Computed properties of CdHg6Te7 (R3m)

CdHg6Te7 was built from MgHg6Te7 (R3m; itself made from HgTe by substitution) by replacing Mg by Cd.

Structure relaxed by r2SCAN in our DFT code. Relaxed separately: the hybrid HISS (our DFT code) and PBEsol (our DFT code).

Computing times, on virtual CPUs of a shared AMD EPYC server
Method | k-points | One run
r2SCAN (our DFT code) | 6×6×6 | 3.7 min on 2 CPUs
PBEsol (our DFT code) | 6×6×6 | 98 s on 2 CPUs
r2SCAN+D4 (our DFT code) | 6×6×6 | 2 min on 8 CPUs
HISS (our DFT code) | 4×4×4 | 1.8 min on 8 CPUs
One run is the wall time to compute the 14-atom cell from scratch, at fixed geometry with those k-points, plus any analysis of its bands, orbitals and charges, which differs between methods. Semilocal runs correct the energies, forces and stresses of HISS (our DFT code) for a coarse k-mesh, and a single run's time leaves them out.

Spin-orbit coupling is left out of the properties listed below, though the crystal holds Hg and Te. HISS is a doubly range-separated hybrid on PBE, with exact exchange only at middle range.

The crystal is trigonal (R3m). Its primitive cell in POSCAR format:
CdHg6Te7
1.0
0 4.0272 -2.3251
0 0 -4.6502
-26.5249 -1.3424 2.3251
Cd Te Hg
1 7 6
Direct
0.2858 0.2858 0.8573
0.9641 0.9641 0.8923
0.2501 0.2501 0.7502
0.5358 0.5358 0.6073
0.8215 0.8215 0.4644
0.1071 0.1071 0.3214
0.3928 0.3928 0.1785
0.6785 0.6785 0.0355
0.9999 0.9999 0.9998
0.5715 0.5715 0.7144
0.8572 0.8572 0.5717
0.1429 0.1429 0.4287
0.4286 0.4286 0.2857
0.7143 0.7143 0.1428

Cd has 4 Te at 2.84 Å; Hg has 4 Te at 2.84 to 2.85 Å.

At 0 K, r2SCAN finds no imaginary vibration at the zone centre, though the machine-learned potential PET-OMAD-S finds a vibration that is very soft or unstable.

Property | r2SCAN | HISS | PBEsol
Band gap (eV) | 0.00 | 0.40 | 0.00
Formation energy (eV/atom) | −0.249 | n/a | −0.179
Volume per atom (Å³) | 35.48 | 34.59 | 34.46
Bulk modulus (GPa) | n/a | n/a | 42
Harmonic-mean electron mass (m_e) | n/a | 0.027 | n/a
Harmonic-mean hole mass (m_e) | n/a | 0.07 | n/a

It has no band gap in r2SCAN. BEEF-vdW in the program VASP disagrees on the volume per atom, giving 38.19 Å³.